Relaxed structures: InGaO3

In InGaO3, one O atom in 24 was replaced by N, F or Cl. All runs used one cell of 40 atoms, in which the atoms and the lattice relaxed.

N substituting for O in InGaO3 (R-3), 1 in 24, spin-polarized, relaxed in PBE:
40
Lattice="-5.2895 3.0517 4.7496 -5.3303 -3.0709 -4.7827 0.0039 -6.1368 4.7753" pbc="T T T"
Ga -5.332 -3.068 -2.637
O -6.213 -4.399 -1.283
O -3.748 -3.172 -1.257
O -6.001 -1.651 -1.275
In -5.346 -6.142 -0.417
In -7.944 -1.516 -0.43
In -2.652 -1.546 -0.416
In -5.309 -3.08 0.407
O -6.907 -6.054 1.243
O -7.267 -2.988 1.235
O -1.931 -2.989 1.211
O -7.086 -0.197 1.202
O -4.63 -7.571 1.259
O -4.425 -4.826 1.26
O -9.54 -1.438 1.255
O -4.251 -1.439 1.293
O -1.771 -0.228 1.264
Ga -7.962 -4.628 2.118
Ga -2.652 -4.603 2.128
Ga -5.336 0.024 2.123
Ga -5.301 -6.15 2.626
Ga -7.99 -1.569 2.617
Ga -2.655 -1.521 2.643
N -6.203 -1.369 3.436
O -8.856 -5.94 3.479
O -3.542 -5.937 3.515
O -6.379 -4.737 3.48
O -1.071 -4.711 3.51
O -8.693 -3.212 3.481
O -3.329 -3.183 3.483
O -3.683 -0.077 3.505
O -5.986 1.437 3.497
In -5.301 -3.098 4.342
In -7.971 -4.596 5.15
In -2.646 -4.62 5.176
In -5.235 -0.008 5.16
O -4.604 -4.502 6.012
O -6.889 -2.983 6.033
O -4.395 -1.763 6.025
Ga -5.287 -3.067 7.391

F substituting for O in InGaO3 (R-3), 1 in 24, relaxed in PBE:
40
Lattice="-5.2978 3.0464 4.7709 -5.3515 -3.0784 -4.8102 -0.0009 -6.1636 4.8155" pbc="T T T"
Ga -5.38 -3.046 -2.642
O -6.246 -4.405 -1.293
O -3.759 -3.202 -1.28
O -6.03 -1.642 -1.29
In -7.999 -1.579 -0.508
In -5.331 -6.138 -0.413
In -2.679 -1.557 -0.438
In -5.342 -3.087 0.415
O -7.321 -2.983 1.236
O -1.963 -2.999 1.241
O -9.587 -1.391 1.197
O -4.646 -7.589 1.276
O -6.919 -6.047 1.272
O -4.442 -4.834 1.272
O -4.272 -1.445 1.277
O -7.056 -0.26 1.317
O -1.776 -0.236 1.269
Ga -7.998 -4.638 2.139
Ga -2.67 -4.634 2.138
Ga -5.259 0.064 2.055
Ga -8.11 -1.576 2.516
Ga -5.32 -6.157 2.636
Ga -2.663 -1.569 2.635
O -8.877 -5.96 3.517
O -3.547 -5.952 3.529
O -6.393 -4.746 3.542
O -1.058 -4.717 3.534
O -8.689 -3.198 3.472
O -3.356 -3.201 3.509
O -3.789 -0.161 3.515
O -6 1.357 3.494
F -6.293 -1.466 3.575
In -5.256 -3.199 4.46
In -7.98 -4.677 5.218
In -2.576 -4.638 5.195
In -5.273 0.012 5.256
O -4.531 -4.51 6.089
O -6.881 -3.031 6.061
O -4.43 -1.776 6.054
Ga -5.305 -3.097 7.478

Cl substituting for O in InGaO3 (R-3), 1 in 24, relaxed in PBE:
40
Lattice="-5.283 3.0094 4.7353 -5.4693 -3.0689 -4.9047 0.0416 -6.218 4.9101" pbc="T T T"
Ga -5.505 -3.006 -2.702
O -6.326 -4.417 -1.36
O -6.107 -1.628 -1.375
O -3.862 -3.183 -1.348
In -8.088 -1.586 -0.662
In -2.715 -1.575 -0.466
In -5.415 -6.139 -0.418
In -5.417 -3.097 0.375
O -9.713 -1.369 1.042
O -7.445 -3.028 1.118
O -6.98 -6.083 1.247
O -4.291 -1.467 1.218
O -7.129 -0.263 1.187
O -4.706 -7.608 1.277
O -4.476 -4.842 1.279
O -1.962 -3.007 1.28
O -1.763 -0.251 1.288
Ga -5.292 0.043 1.99
Ga -8.096 -4.692 2.081
Ga -2.683 -4.675 2.175
Ga -8.316 -1.621 2.339
Ga -5.337 -6.197 2.637
Ga -2.641 -1.602 2.657
O -8.815 -3.252 3.348
O -6.002 1.348 3.447
O -8.934 -6.013 3.484
O -3.298 -3.26 3.545
O -3.757 -0.183 3.509
O -3.556 -5.996 3.573
O -6.422 -4.821 3.551
O -1.013 -4.745 3.612
Cl -6.342 -1.575 3.57
In -5.145 -3.455 4.561
In -8.013 -4.74 5.199
In -2.466 -4.722 5.263
In -5.214 -0.044 5.329
O -6.879 -3.144 6.115
O -4.399 -1.873 6.098
O -4.425 -4.614 6.19
Ga -5.267 -3.169 7.56
